Relaxed structures: Al3P2As

Shear strain was applied to Al3P2As between [001] and [100]. The strain is the decrease of the right angle between them, in hundredths of a radian. Indices refer to the conventional cell of the ordered crystal (Pmm2). On the cubic axes of the simpler crystal in which P and As aren't told apart, [001] is of the type <100> and [100] is of the type <110>. Only the atoms relaxed in the strained cells.

Al3P2As (Pmm2), +1.2% shear strain between [001] and [100], relaxed in PBE (VASP):
{"group": "Pm", "cell": {"a": 3.946, "b": 11.844, "c": 5.575, "beta": 90.69}, "sites": [["Al", "1a", 0.9985, 0, 0.9955], ["Al", "1b", 0.4989, 0.5, 0.494], ["Al", "2c", 0.499, 0.168, 0.4772], ["Al", "2c", 0.9986, 0.3391, 0.9948], ["As", "2c", 0.0016, 0.1692, 0.7392], ["P", "1a", 0.501, 0, 0.2382], ["P", "1b", 0.0011, 0.5, 0.739], ["P", "2c", 0.501, 0.3367, 0.2396]]}

Al3P2As (Pmm2), +2.4% shear strain between [001] and [100], relaxed in PBE (VASP):
{"group": "Pm", "cell": {"a": 3.946, "b": 11.844, "c": 5.575, "beta": 91.38}, "sites": [["Al", "1a", 0.997, 0, 0.9955], ["Al", "1b", 0.4979, 0.5, 0.4939], ["Al", "2c", 0.498, 0.168, 0.4772], ["Al", "2c", 0.9973, 0.3391, 0.9947], ["As", "2c", 0.0033, 0.1692, 0.7392], ["P", "1a", 0.502, 0, 0.2382], ["P", "1b", 0.0022, 0.5, 0.7391], ["P", "2c", 0.5019, 0.3367, 0.2396]]}

Al3P2As (Pmm2), +3.6% shear strain between [001] and [100], relaxed in PBE (VASP):
{"group": "Pm", "cell": {"a": 3.946, "b": 11.844, "c": 5.575, "beta": 92.06}, "sites": [["Al", "1a", 0.9956, 0, 0.9954], ["Al", "1b", 0.4968, 0.5, 0.4938], ["Al", "2c", 0.497, 0.168, 0.4771], ["Al", "2c", 0.9959, 0.3391, 0.9946], ["As", "2c", 0.0049, 0.1692, 0.7393], ["P", "1a", 0.5029, 0, 0.2382], ["P", "1b", 0.0033, 0.5, 0.7392], ["P", "2c", 0.5029, 0.3367, 0.2397]]}
